Relaxed structures: NaLiCuF6

Films of NaLiCuF6 with (11-20) faces were cut to different thicknesses. Each has the bulk's composition, and bare surfaces. The in-plane lattice was held at the bulk's, and all atoms relaxed.

NaLiCuF6 (P312), spin-polarized, relaxed in r2SCAN:
{"group": "P312", "cell": {"a": 5.001, "c": 4.882}, "sites": [["Cu", "1f", "2/3", "1/3", 0.5], ["F", "6l", 0.3759, 0.0249, 0.7117], ["Li", "1d", "1/3", "2/3", 0.5], ["Na", "1a", 0, 0, 0]]}

The (11-20) surface of NaLiCuF6 (P312), 5.0 Å film, spin-polarized, relaxed in r2SCAN:
18
Lattice="4.882 0 0 0 8.662 0 0 0 17.539" pbc="T T F"
F 2.994 2.939 6.711
F 3.371 5.981 6.796
F 3.368 8.466 6.772
Na 4.688 4.33 7.536
Cu 2.371 7.222 7.486
Li 2.583 1.338 7.589
F 1.463 2.844 7.949
F 1.329 8.533 8.053
F 1.338 5.989 8.239
F 3.544 1.658 9.3
F 3.553 4.202 9.486
F 3.419 7.175 9.59
Li 2.299 5.669 9.95
Na 0.194 8.661 10.002
Cu 2.512 2.891 10.053
F 1.511 1.65 10.743
F 1.514 4.135 10.767
F 1.888 7.27 10.828

The (11-20) surface of NaLiCuF6 (P312), 5.0 Å film, spin-polarized, relaxed in PBEsol:
18
Lattice="4.9624 0 0 0 8.7144 0 0 0 17.539" pbc="T T F"
F 3.056 2.939 6.677
F 3.422 6.018 6.807
F 3.42 8.51 6.768
Na 4.739 4.329 7.536
Cu 2.413 7.267 7.484
Li 2.634 1.353 7.57
F 1.527 2.887 7.921
F 1.361 8.588 8.023
F 1.369 6.038 8.235
F 3.593 1.681 9.304
F 3.602 4.231 9.516
F 3.435 7.244 9.618
Li 2.328 5.71 9.969
Na 0.223 8.686 10.002
Cu 2.549 2.91 10.055
F 1.54 1.661 10.732
F 1.542 4.152 10.771
F 1.906 7.296 10.862

The (11-20) surface of NaLiCuF6 (P312), 7.5 Å film, spin-polarized, relaxed in r2SCAN:
27
Lattice="4.882 0 0 0 8.662 0 0 0 20.0548" pbc="T T F"
F 3.625 6.041 6.572
F 3.584 8.532 6.751
F 3.03 3.035 6.935
Cu 2.678 7.207 7.46
Li 2.744 1.297 7.695
Na 4.801 4.538 7.844
F 1.647 5.922 8.083
F 1.592 8.442 8.12
F 1.582 2.836 8.282
F 3.756 6.95 9.139
F 3.578 1.583 9.321
F 3.593 4.266 9.593
Cu 2.441 2.891 10.027
Li 2.441 5.787 10.027
Na 0 8.614 10.027
F 1.289 4.266 10.461
F 1.304 1.583 10.734
F 1.126 6.95 10.915
F 3.3 2.836 11.773
F 3.29 8.442 11.935
F 3.235 5.922 11.972
Na 0.081 4.538 12.211
Li 2.138 1.297 12.359
Cu 2.205 7.207 12.594
F 1.852 3.035 13.12
F 1.298 8.532 13.303
F 1.257 6.041 13.482

The (11-20) surface of NaLiCuF6 (P312), 7.5 Å film, spin-polarized, relaxed in PBEsol (doubtful):
27
Lattice="4.9624 0 0 0 8.7144 0 0 0 20.0548" pbc="T T F"
F 3.649 2.811 6.649
F 3.534 6.053 6.647
F 3.595 8.561 6.787
Li 2.759 1.496 7.527
Cu 2.638 7.282 7.516
Na 4.916 4.362 7.608
F 1.586 8.579 8.116
F 1.539 6.041 8.152
F 1.601 2.858 8.308
F 3.699 7.047 9.158
F 3.576 1.661 9.35
F 3.582 4.244 9.497
Cu 2.481 2.922 10.027
Li 2.481 5.839 10.027
Na 0 8.678 10.027
F 1.38 4.244 10.558
F 1.387 1.661 10.705
F 1.264 7.047 10.897
F 3.361 2.858 11.747
F 3.424 6.041 11.903
F 3.376 8.579 11.938
Na 0.047 4.362 12.447
Li 2.203 1.496 12.528
Cu 2.324 7.282 12.539
F 1.368 8.561 13.268
F 1.313 2.811 13.406
F 1.428 6.053 13.408

The (11-20) surface of NaLiCuF6 (P312), 10.1 Å film, spin-polarized, relaxed in r2SCAN:
36
Lattice="4.882 0 0 0 8.662 0 0 0 22.5706" pbc="T T F"
F 3.555 6.031 6.582
F 3.502 8.524 6.719
F 2.967 3.024 6.856
Cu 2.623 7.208 7.479
Li 2.679 1.319 7.671
Na 4.81 4.444 7.687
F 1.594 5.929 8.111
F 1.531 8.449 8.109
F 1.585 2.874 8.268
F 3.712 7.03 9.082
F 3.618 1.606 9.244
F 3.652 4.251 9.499
Cu 2.553 2.896 10.043
Li 2.584 5.77 10.105
Na 4.873 8.635 10.205
F 1.435 4.241 10.59
F 1.417 1.625 10.698
F 1.448 7.095 10.897
F 3.434 2.764 11.674
F 3.465 5.956 11.873
F 3.447 8.572 11.98
Na 0.009 4.304 12.365
Li 2.298 1.439 12.466
Cu 2.329 7.227 12.528
F 1.23 8.582 13.071
F 1.265 5.937 13.326
F 1.17 2.699 13.489
F 3.297 7.205 14.302
F 3.288 1.598 14.459
F 3.351 4.118 14.461
Na 0.072 0.113 14.883
Li 2.203 5.65 14.899
Cu 2.259 2.877 15.092
F 1.915 7.355 15.714
F 1.38 4.193 15.851
F 1.327 1.7 15.989

The (11-20) surface of NaLiCuF6 (P312), 10.1 Å film, spin-polarized, relaxed in PBEsol (doubtful):
36
Lattice="4.9624 0 0 0 8.7144 0 0 0 22.5706" pbc="T T F"
F 3.604 2.82 6.584
F 3.481 6.046 6.63
F 3.538 8.557 6.732
Li 2.722 1.513 7.484
Na 4.906 4.341 7.547
Cu 2.598 7.286 7.497
F 1.547 8.589 8.085
F 1.501 6.054 8.16
F 1.556 2.849 8.328
F 3.675 7.077 9.112
F 3.582 1.658 9.268
F 3.562 4.248 9.419
Cu 2.514 2.913 10.004
Li 2.49 5.849 10.027
Na 0.044 8.673 10.03
F 1.439 4.217 10.625
F 1.471 1.651 10.736
F 1.449 7.164 10.937
F 3.513 2.807 11.633
F 3.491 6.008 11.834
F 3.523 8.574 11.945
Li 2.472 1.491 12.544
Na 4.918 4.316 12.541
Cu 2.448 7.27 12.567
F 1.4 8.605 13.152
F 1.381 6.015 13.303
F 1.287 2.72 13.459
F 3.406 7.206 14.242
F 3.461 1.697 14.411
F 3.415 4.232 14.485
Na 0.056 8.698 15.023
Cu 2.364 2.929 15.074
Li 2.241 5.871 15.087
F 1.425 4.199 15.839
F 1.481 1.688 15.94
F 1.359 7.177 15.986
